Crystal record: Ni4Cu4Zn (I4/mmm)

The starting structure is a calculated one from the Alexandria database (agm006024943).

How was it computed?
Our DFT code relaxed the cell in r2SCAN, with our DFT code's soft PAW datasets, plane waves to 500 eV, Gaussian smearing of 0.1 eV. That geometry also served for the hybrid HSE06 (our DFT code). A copy was also relaxed with PBEsol (our DFT code).

Computing times, on virtual CPUs of a shared AMD EPYC server
Method | k-points | One run
r2SCAN (our DFT code) | 10×10×10 | 74 s on 1 CPU
r2SCAN (VASP) | 10×10×10 | not given
PBEsol (our DFT code) | 10×10×10 | 65 s on 1 CPU
r2SCAN (our DFT code, second run) | 10×10×10 | 47 s on 1 CPU
HSE06 (our DFT code) | 10×10×10 | 46 s on 16 CPUs
One run is the wall time to compute the 9-atom cell from scratch, at fixed geometry with those k-points, plus any analysis of its bands, orbitals and charges, which differs between methods.

The properties listed below are for a state with no moment on Ni. HSE06 tends to make a metal's bands too wide and its moments too large, so a GGA is often nearer to measurement. The density of states is a broadened average over interpolated bands, and can be 20% or more from the value at the Fermi level itself.

Where are the atoms?
data_Ni4Cu4Zn
_symmetry_space_group_name_H-M 'I4/mmm'
_symmetry_Int_Tables_number 139
_cell_length_a 7.466
_cell_length_b 7.466
_cell_length_c 3.578
_cell_angle_alpha 90
_cell_angle_beta 90
_cell_angle_gamma 90
loop_
_atom_site_label
_atom_site_fract_x
_atom_site_fract_y
_atom_site_fract_z
Ni1 0 0.3385 0
Cu1 0.3313 0.3313 0
Zn1 0 0 0

What does the calculation predict?
Formation energy (eV/atom): r2SCAN gives −0.013, PBEsol gives −0.043
Volume per atom (Å³): r2SCAN gives 11.08, PBEsol gives 10.99
Bulk modulus (GPa): PBEsol gives 190
Density of states at E_F (states/eV per atom): r2SCAN gives 0.79, HSE06 gives 0.40, PBEsol gives 0.84
Shear modulus (GPa): PBEsol gives 76
Debye temperature from elasticity (K): PBEsol gives 428

It has no band gap in r2SCAN, and the states at the Fermi level are mainly Ni d. It has none in HSE06 either.

What is known of its stability?
At 0 K, PBEsol finds no imaginary vibration at the zone centre.